Relaxed structures: SbAs

Shear strain was applied to SbAs between [11-20] and [0001]. The strain is the decrease of the right angle between them, in hundredths of a radian. Only the atoms relaxed in the strained cells.

SbAs (R3m), relaxed in r2SCAN+D3(BJ) (VASP):
{"group": "R3m", "cell": {"a": 4.051, "c": 10.783}, "sites": [["As", "3a", 0, 0, 0.7313], ["Sb", "3a", 0, 0, 0.2687]]}

SbAs (R3m), +1.5% shear strain between [11-20] and [0001], relaxed in r2SCAN (VASP):
2
Lattice="2.0078 -3.6783 -1.1744 -0.0263 -3.6943 2.3489 -2.0605 -3.7104 -1.1744" pbc="T T T"
Sb -0.043 -8.083 0.001
As -0.036 -3 -0.001

SbAs (R3m), +1.5% shear strain between [11-20] and [0001], relaxed in PBEsol (VASP):
2
Lattice="2.0031 -3.4883 -1.1717 -0.0263 -3.5035 2.3433 -2.0556 -3.5188 -1.1717" pbc="T T T"
Sb -0.044 -7.717 0
As -0.035 -2.793 0

SbAs (R3m), +1.5% shear strain between [11-20] and [0001], relaxed in r2SCAN+D3(BJ) (VASP):
2
Lattice="1.9994 -3.5796 -1.1695 -0.0262 -3.5952 2.339 -2.0518 -3.6108 -1.1695" pbc="T T T"
Sb -0.045 -7.888 0
As -0.034 -2.898 0

SbAs (R3m), +1.5% shear strain between [11-20] and [0001], relaxed in LDA (CP2K):
2
Lattice="1.9899 -3.4947 -1.164 -0.0261 -3.51 2.3279 -2.0421 -3.5252 -1.164" pbc="T T T"
Sb -0.045 -7.723 0
As -0.033 -2.807 0

SbAs (R3m), +3% shear strain between [11-20] and [0001], relaxed in r2SCAN (VASP):
2
Lattice="1.9815 -3.6622 -1.1744 -0.0527 -3.6943 2.3489 -2.0868 -3.7264 -1.1744" pbc="T T T"
Sb -0.09 -8.083 0
As -0.068 -3 0

SbAs (R3m), +3% shear strain between [11-20] and [0001], relaxed in PBEsol (VASP):
2
Lattice="1.9768 -3.4731 -1.1717 -0.0525 -3.5035 2.3433 -2.0819 -3.534 -1.1717" pbc="T T T"
Sb -0.089 -7.717 0.001
As -0.069 -2.793 -0.001

SbAs (R3m), +3% shear strain between [11-20] and [0001], relaxed in r2SCAN+D3(BJ) (VASP):
2
Lattice="1.9731 -3.5639 -1.1695 -0.0524 -3.5952 2.339 -2.078 -3.6264 -1.1695" pbc="T T T"
Sb -0.09 -7.887 0
As -0.067 -2.898 0

SbAs (R3m), +3% shear strain between [11-20] and [0001], relaxed in LDA (CP2K):
2
Lattice="1.9638 -3.4795 -1.164 -0.0522 -3.51 2.3279 -2.0682 -3.5405 -1.164" pbc="T T T"
Sb -0.09 -7.723 0.001
As -0.067 -2.807 -0.001

SbAs (R3m), +4.5% shear strain between [11-20] and [0001], relaxed in r2SCAN (VASP):
2
Lattice="1.9552 -3.6462 -1.1744 -0.079 -3.6943 2.3489 -2.1132 -3.7425 -1.1744" pbc="T T T"
Sb -0.135 -8.083 0
As -0.102 -3 0

SbAs (R3m), +4.5% shear strain between [11-20] and [0001], relaxed in PBEsol (VASP):
2
Lattice="1.9505 -3.4579 -1.1717 -0.0788 -3.5035 2.3433 -2.1082 -3.5492 -1.1717" pbc="T T T"
Sb -0.133 -7.717 0.002
As -0.104 -2.794 -0.002

SbAs (R3m), +4.5% shear strain between [11-20] and [0001], relaxed in r2SCAN+D3(BJ) (VASP):
2
Lattice="1.9469 -3.5483 -1.1695 -0.0787 -3.5952 2.339 -2.1043 -3.642 -1.1695" pbc="T T T"
Sb -0.135 -7.887 0
As -0.101 -2.899 0

SbAs (R3m), +4.5% shear strain between [11-20] and [0001], relaxed in LDA (CP2K):
2
Lattice="1.9377 -3.4642 -1.164 -0.0783 -3.51 2.3279 -2.0943 -3.5557 -1.164" pbc="T T T"
Sb -0.134 -7.723 0.001
As -0.101 -2.807 -0.001
